Relaxed structures: Y8CP3Se3

In Y8CP3Se3, one Y atom in 16 (6-fold site) was replaced by Zr or Lu. All runs used one cell of 30 atoms, in which the atoms and the lattice relaxed.

Y8CP3Se3 (R-3m), relaxed in r2SCAN+SOC:
{"group": "R-3m", "cell": {"a": 7.936, "c": 19.861}, "sites": [["C", "3a", 0, 0, 0], ["P", "9e", 0, 0.5, 0], ["Se", "9d", 0, 0.5, 0.5], ["Y", "6c", 0, 0, 0.2571], ["Y", "18h", 0.0235, 0.5117, 0.7389]]}

Y8CP3Se3 (R-3m), relaxed in HSE06:
{"group": "R-3m", "cell": {"a": 7.911, "c": 19.793}, "sites": [["C", "3a", 0, 0, 0], ["P", "9e", 0, 0.5, 0], ["Se", "9d", 0, 0.5, 0.5], ["Y", "6c", 0, 0, 0.2569], ["Y", "18h", 0.0229, 0.5115, 0.739]]}

Zr substituting for Y (6-fold site) in Y8CP3Se3 (R-3m), 1 in 16, relaxed in r2SCAN:
{"group": "R3m", "cell": {"a": 7.897, "c": 39.64}, "sites": [["C", "3a", 0, 0, 0.4995], ["C", "3a", 0, 0, 0.9999], ["P", "9b", 0.0011, 0.5006, 0.0004], ["P", "9b", 0.1693, 0.3386, 0.8323], ["Se", "9b", 0.0099, 0.5049, 0.7511], ["Se", "9b", 0.1673, 0.3346, 0.5829], ["Y", "3a", 0, 0, 0.3727], ["Y", "3a", 0, 0, 0.6285], ["Y", "3a", 0, 0, 0.8695], ["Y", "9b", 0.0234, 0.5117, 0.6306], ["Y", "9b", 0.0244, 0.5122, 0.13], ["Y", "9b", 0.1783, 0.3566, 0.2021], ["Y", "9b", 0.1783, 0.3566, 0.703], ["Zr", "3a", 0, 0, 0.1326]]}

Zr substituting for Y (6-fold site) in Y8CP3Se3 (R-3m), 1 in 16, relaxed in PBEsol:
{"group": "R3m", "cell": {"a": 7.807, "c": 39.152}, "sites": [["C", "3a", 0, 0, 0.0001], ["C", "3a", 0, 0, 0.5005], ["P", "9b", 0.0051, 0.5026, 0.501], ["P", "9b", 0.1674, 0.3348, 0.333], ["Se", "9b", 0.0014, 0.5007, 0.7504], ["Se", "9b", 0.1722, 0.3444, 0.5822], ["Y", "3a", 0, 0, 0.1301], ["Y", "3a", 0, 0, 0.3718], ["Y", "3a", 0, 0, 0.6268], ["Y", "9b", 0.0247, 0.5123, 0.6304], ["Y", "9b", 0.0251, 0.5126, 0.1312], ["Y", "9b", 0.1792, 0.3583, 0.7027], ["Y", "9b", 0.1796, 0.3593, 0.2033], ["Zr", "3a", 0, 0, 0.8679]]}

Zr substituting for Y (6-fold site) in Y8CP3Se3 (R-3m), 1 in 16, relaxed in r2SCAN+SOC:
{"group": "R3m", "cell": {"a": 7.896, "c": 39.638}, "sites": [["C", "3a", 0, 0, 0.0001], ["C", "3a", 0, 0, 0.5005], ["P", "9b", 0.0053, 0.5026, 0.501], ["P", "9b", 0.1672, 0.3345, 0.333], ["Se", "9b", 0.0012, 0.5006, 0.7504], ["Se", "9b", 0.1716, 0.3432, 0.5822], ["Y", "3a", 0, 0, 0.1305], ["Y", "3a", 0, 0, 0.3715], ["Y", "3a", 0, 0, 0.6273], ["Y", "9b", 0.0232, 0.5116, 0.1312], ["Y", "9b", 0.0233, 0.5116, 0.6304], ["Y", "9b", 0.1783, 0.3567, 0.7027], ["Y", "9b", 0.1789, 0.3577, 0.2033], ["Zr", "3a", 0, 0, 0.8674]]}

Zr substituting for Y (6-fold site) in Y8CP3Se3 (R-3m), 1 in 16, relaxed in HSE06:
{"group": "R3m", "cell": {"a": 7.868, "c": 39.507}, "sites": [["C", "3a", 0, 0, 0.0001], ["C", "3a", 0, 0, 0.5005], ["P", "9b", 0.0053, 0.5027, 0.5011], ["P", "9b", 0.1673, 0.3346, 0.3329], ["Se", "9b", 0.0013, 0.5006, 0.7504], ["Se", "9b", 0.1719, 0.3439, 0.5822], ["Y", "3a", 0, 0, 0.1305], ["Y", "3a", 0, 0, 0.3715], ["Y", "3a", 0, 0, 0.6271], ["Y", "9b", 0.0225, 0.5113, 0.1312], ["Y", "9b", 0.0229, 0.5114, 0.6303], ["Y", "9b", 0.1781, 0.3561, 0.7028], ["Y", "9b", 0.1787, 0.3575, 0.2034], ["Zr", "3a", 0, 0, 0.8675]]}

Lu substituting for Y (6-fold site) in Y8CP3Se3 (R-3m), 1 in 16, relaxed in r2SCAN:
{"group": "R3m", "cell": {"a": 7.922, "c": 39.64}, "sites": [["C", "3a", 0, 0, 0.5001], ["C", "3a", 0, 0, 0], ["Lu", "3a", 0, 0, 0.8707], ["P", "9b", 0.0033, 0.5016, 0.5006], ["P", "9b", 0.1669, 0.3339, 0.3332], ["Se", "9b", 0.0007, 0.5004, 0.7502], ["Se", "9b", 0.169, 0.3381, 0.5828], ["Y", "3a", 0, 0, 0.1292], ["Y", "3a", 0, 0, 0.3715], ["Y", "3a", 0, 0, 0.628], ["Y", "9b", 0.023, 0.5115, 0.6304], ["Y", "9b", 0.0234, 0.5117, 0.1306], ["Y", "9b", 0.1783, 0.3565, 0.203], ["Y", "9b", 0.1783, 0.3565, 0.7028]]}

Lu substituting for Y (6-fold site) in Y8CP3Se3 (R-3m), 1 in 16, relaxed in PBEsol:
{"group": "R3m", "cell": {"a": 7.835, "c": 39.152}, "sites": [["C", "3a", 0, 0, 0.5001], ["C", "3a", 0, 0, 0], ["Lu", "3a", 0, 0, 0.871], ["P", "9b", 0.0031, 0.5015, 0.5005], ["P", "9b", 0.167, 0.3339, 0.3332], ["Se", "9b", 0.0008, 0.5004, 0.7502], ["Se", "9b", 0.1691, 0.3381, 0.5828], ["Y", "3a", 0, 0, 0.1289], ["Y", "3a", 0, 0, 0.3718], ["Y", "3a", 0, 0, 0.6276], ["Y", "9b", 0.025, 0.5125, 0.6305], ["Y", "9b", 0.0252, 0.5126, 0.1307], ["Y", "9b", 0.1792, 0.3584, 0.7027], ["Y", "9b", 0.1792, 0.3585, 0.2029]]}

Lu substituting for Y (6-fold site) in Y8CP3Se3 (R-3m), 1 in 16, relaxed in r2SCAN+SOC:
{"group": "R3m", "cell": {"a": 7.921, "c": 39.635}, "sites": [["C", "3a", 0, 0, 0.5001], ["C", "3a", 0, 0, 0], ["Lu", "3a", 0, 0, 0.8707], ["P", "9b", 0.0034, 0.5017, 0.5006], ["P", "9b", 0.1669, 0.3339, 0.3332], ["Se", "9b", 0.0008, 0.5004, 0.7502], ["Se", "9b", 0.1691, 0.3382, 0.5827], ["Y", "3a", 0, 0, 0.1292], ["Y", "3a", 0, 0, 0.3715], ["Y", "3a", 0, 0, 0.628], ["Y", "9b", 0.023, 0.5115, 0.6304], ["Y", "9b", 0.0234, 0.5117, 0.1306], ["Y", "9b", 0.1783, 0.3565, 0.203], ["Y", "9b", 0.1783, 0.3566, 0.7028]]}

Lu substituting for Y (6-fold site) in Y8CP3Se3 (R-3m), 1 in 16, relaxed in HSE06:
{"group": "R3m", "cell": {"a": 7.899, "c": 39.521}, "sites": [["C", "3a", 0, 0, 0.5001], ["C", "3a", 0, 0, 0], ["Lu", "3a", 0, 0, 0.8709], ["P", "9b", 0.0024, 0.5012, 0.5004], ["P", "9b", 0.1669, 0.3338, 0.3332], ["Se", "9b", 0.0006, 0.5003, 0.7501], ["Se", "9b", 0.1686, 0.3372, 0.5829], ["Y", "3a", 0, 0, 0.1289], ["Y", "3a", 0, 0, 0.3716], ["Y", "3a", 0, 0, 0.6281], ["Y", "9b", 0.0226, 0.5113, 0.6304], ["Y", "9b", 0.023, 0.5115, 0.1305], ["Y", "9b", 0.1781, 0.3561, 0.203], ["Y", "9b", 0.1781, 0.3562, 0.7029]]}
